Crystal record: Ba3Sb2P4 (C2/c)

This crystal was modelled from Ba3In2P4 (C2/c) by replacing In by Sb.

VASP relaxed the cell in r2SCAN, with PBE PAW potentials (P, Sb, Ba_sv_GW), a 520 eV cutoff, Gaussian smearing of 0.1 eV. That geometry also served for the hybrid HSE06 (VASP).

Computing times, on virtual CPUs of a shared Intel Xeon server
Method | k-points | One run
r2SCAN (VASP) | 4×4×5 | 4.8 min on 16 CPUs
HSE06 (VASP) | 2×2×3 | 8 min on 16 CPUs
One run is the wall time to compute the 18-atom cell from scratch, at fixed geometry with those k-points, plus any analysis of its bands, orbitals and charges, which differs between methods.

The cell's proportions changed by 24% as it relaxed. A machine-learned potential finds that this structure, once disturbed, distorts and gains at least 57 meV per atom. Spin-orbit coupling is left out of the properties listed below, though the crystal holds Sb. The formation energy's elemental references include orthorhombic P.

The crystal is monoclinic (C2/c). Its primitive cell in fractional coordinates:
a, b, c = 9.374, 9.374, 6.635 Å; α, β, γ = 89.44°, 89.44°, 85.5°
P 0.7324 0.486 0.0555
P 0.2676 0.514 0.9445
P 0.514 0.2676 0.4445
P 0.486 0.7324 0.5555
P 0.072 0.2424 0.5852
P 0.928 0.7576 0.4148
P 0.7576 0.928 0.9148
P 0.2424 0.072 0.0852
Sb 0.1076 0.3158 0.951
Sb 0.8924 0.6842 0.049
Sb 0.6842 0.8924 0.549
Sb 0.3158 0.1076 0.451
Ba 0.8798 0.1202 0.25
Ba 0.1202 0.8798 0.75
Ba 0.7469 0.4935 0.5425
Ba 0.2531 0.5065 0.4575
Ba 0.5065 0.2531 0.9575
Ba 0.4935 0.7469 0.0425

Band gap (eV): r2SCAN gives 0.34, HSE06 gives 0.65
Formation energy (eV/atom): r2SCAN gives −0.788
Volume per atom (Å³): r2SCAN gives 32.28
Harmonic-mean electron mass (m_e): r2SCAN gives 0.476

In r2SCAN the gap is indirect; the valence edge is mainly P p. PBEsol in the program VASP disagrees on the band gap, giving 0.00 eV.

At 0 K, the machine-learned potential SevenNet-0 finds it unstable against strain.